Crystal record: MnCoPtNi5 (Immm)

MnCoPtNi5 was built from MnFePtNi5 (Amm2; itself made from Ni3Fe by substitution) by rearranging the Mn and Fe atoms into a pattern of space group Immm, then replacing Fe by Co.

The geometry is from PBEsol (VASP, 500 eV cutoff) under symmetry constraints. Values from the machine-learned potential PET-OMat-S follow a separate relaxation.

Computing times, on virtual CPUs of a shared server
Method | k-points | One run
PBEsol (VASP) | 6×6×6 | 2.9 min on 16 CPUs
PET-OMat-S | n/a | under 1 s on 1 CPU
One run is the wall time to compute the 16-atom cell from scratch, at fixed geometry with those k-points, plus any analysis of its bands, orbitals and charges, which differs between methods.

The density of states is a broadened average over interpolated bands, and can be 20% or more from the value at the Fermi level itself. The formation energy's elemental references include antiferromagnetic fcc Mn. The spins were started parallel, and another order may lie lower.

The crystal is orthorhombic (Immm). Its primitive cell in fractional coordinates:
a, b, c = 6.175, 6.175, 6.175 Å; α, β, γ = 70.7°, 109.27°, 70.16°
Mn 0.4919 0 0.4919
Mn 0.012 0 0.012
Co 0.9919 0.5 0.4919
Co 0.512 0.5 0.012
Ni 0.2519 0.5 0.2519
Ni 0.7519 0 0.2519
Ni 0.7519 0.74 0.0119
Ni 0.2519 0.2465 0.0054
Ni 0.2519 0 0.7519
Ni 0.7519 0.5 0.7519
Ni 0.7519 0.26 0.492
Ni 0.2519 0.7535 0.4984
Ni 0.997 0.2549 0.2519
Ni 0.5068 0.7451 0.2519
Pt 0.4987 0.2532 0.7519
Pt 0.0052 0.7468 0.7519

At 0 K, PET-OMat-S finds no imaginary vibration at the zone centre.

Formation energy (eV/atom): PBEsol gives −0.062, PET-OMat-S gives −0.094
Spin moment per atom (μB): PBEsol gives 1.09
Volume per atom (Å³): PBEsol gives 11.33, PET-OMat-S gives 11.77
Bulk modulus (GPa): PET-OMat-S gives 181
Density of states within 0.4 eV of E_F (states/eV per atom): PBEsol gives 1.25

It has no band gap in PBEsol, and the states at the Fermi level are mainly Ni d and Co d.